Relaxed structures: VIr

In VIr, one V atom in 16 was replaced by Co, Ni or Ru. All runs used one cell of 32 atoms, in which the atoms and the lattice relaxed.

Co substituting for V in VIr (P4/mmm), 1 in 16, spin-polarized, relaxed in r2SCAN:
{"group": "I4/mmm", "cell": {"a": 7.734, "c": 14.536}, "sites": [["Co", "2a", 0, 0, 0], ["Ir", "16n", 0, 0.2481, 0.1254], ["Ir", "16n", 0, 0.2499, 0.3775], ["V", "2b", 0, 0, 0.5], ["V", "4c", 0, 0.5, 0], ["V", "4d", 0, 0.5, 0.25], ["V", "4e", 0, 0, 0.2531], ["V", "8f", 0.25, 0.25, 0.25], ["V", "8h", 0.2418, 0.2418, 0]]}

Co substituting for V in VIr (P4/mmm), 1 in 16, spin-polarized, relaxed in PBEsol:
{"group": "I4/mmm", "cell": {"a": 7.669, "c": 14.544}, "sites": [["Co", "2a", 0, 0, 0], ["Ir", "16n", 0, 0.2472, 0.1248], ["Ir", "16n", 0, 0.2498, 0.3776], ["V", "2b", 0, 0, 0.5], ["V", "4c", 0, 0.5, 0], ["V", "4d", 0, 0.5, 0.25], ["V", "4e", 0, 0, 0.2544], ["V", "8f", 0.25, 0.25, 0.25], ["V", "8h", 0.2407, 0.2407, 0]]}

Ni substituting for V in VIr (P4/mmm), 1 in 16, spin-polarized, relaxed in r2SCAN:
{"group": "I4/mmm", "cell": {"a": 7.736, "c": 14.523}, "sites": [["Ir", "16n", 0, 0.248, 0.1245], ["Ir", "16n", 0, 0.2493, 0.3772], ["Ni", "2a", 0, 0, 0], ["V", "2b", 0, 0, 0.5], ["V", "4c", 0, 0.5, 0], ["V", "4d", 0, 0.5, 0.25], ["V", "4e", 0, 0, 0.2533], ["V", "8f", 0.25, 0.25, 0.25], ["V", "8h", 0.243, 0.243, 0]]}

Ni substituting for V in VIr (P4/mmm), 1 in 16, spin-polarized, relaxed in PBEsol:
{"group": "I4/mmm", "cell": {"a": 7.679, "c": 14.52}, "sites": [["Ir", "16n", 0, 0.2481, 0.1251], ["Ir", "16n", 0, 0.2493, 0.3773], ["Ni", "2a", 0, 0, 0], ["V", "2b", 0, 0, 0.5], ["V", "4c", 0, 0.5, 0], ["V", "4d", 0, 0.5, 0.25], ["V", "4e", 0, 0, 0.2535], ["V", "8f", 0.25, 0.25, 0.25], ["V", "8h", 0.2428, 0.2428, 0]]}

Ru substituting for V in VIr (P4/mmm), 1 in 16, relaxed in r2SCAN:
{"group": "I4/mmm", "cell": {"a": 7.733, "c": 14.632}, "sites": [["Ir", "16n", 0, 0.2494, 0.1282], ["Ir", "16n", 0, 0.2499, 0.3804], ["Ru", "2a", 0, 0, 0], ["V", "2b", 0, 0, 0.5], ["V", "4c", 0, 0.5, 0], ["V", "4d", 0, 0.5, 0.25], ["V", "4e", 0, 0, 0.2557], ["V", "8f", 0.25, 0.25, 0.25], ["V", "8h", 0.2369, 0.2369, 0]]}

Ru substituting for V in VIr (P4/mmm), 1 in 16, relaxed in PBEsol:
{"group": "I4/mmm", "cell": {"a": 7.677, "c": 14.63}, "sites": [["Ir", "16n", 0, 0.2495, 0.1274], ["Ir", "16n", 0, 0.2501, 0.3783], ["Ru", "2a", 0, 0, 0], ["V", "2b", 0, 0, 0.5], ["V", "4c", 0, 0.5, 0], ["V", "4d", 0, 0.5, 0.25], ["V", "4e", 0, 0, 0.255], ["V", "8f", 0.25, 0.25, 0.25], ["V", "8h", 0.2403, 0.2403, 0]]}

Ru substituting for V in VIr (P4/mmm), 1 in 16, relaxed in HSE06:
{"group": "I4/mmm", "cell": {"a": 7.703, "c": 14.554}, "sites": [["Ir", "16n", 0, 0.2493, 0.1281], ["Ir", "16n", 0, 0.2496, 0.3843], ["Ru", "2a", 0, 0, 0], ["V", "2b", 0, 0, 0.5], ["V", "4c", 0, 0.5, 0], ["V", "4d", 0, 0.5, 0.25], ["V", "4e", 0, 0, 0.2567], ["V", "8f", 0.25, 0.25, 0.25], ["V", "8h", 0.2333, 0.2333, 0]]}
